Relaxed structures: SrCd

In SrCd, every Sr atom was replaced by Ca or Ag. Each began in the structure of SrCd, and the atoms and the lattice relaxed within its symmetry.

CaCd (Pm-3m), held on the lattice of SrCd, relaxed in PBEsol (our DFT code):
{"group": "Pm-3m", "cell": {"a": 3.976}, "sites": [["Ca", "1b", 0.5, 0.5, 0.5], ["Cd", "1a", 0, 0, 0]]}

CaCd (Pm-3m), held on the lattice of SrCd, relaxed in PBE (VASP):
{"group": "Pm-3m", "cell": {"a": 4.064}, "sites": [["Ca", "1b", 0.5, 0.5, 0.5], ["Cd", "1a", 0, 0, 0]]}

CaCd (Pm-3m), held on the lattice of SrCd, relaxed in r2SCAN (our DFT code):
{"group": "Pm-3m", "cell": {"a": 4.04}, "sites": [["Ca", "1b", 0.5, 0.5, 0.5], ["Cd", "1a", 0, 0, 0]]}
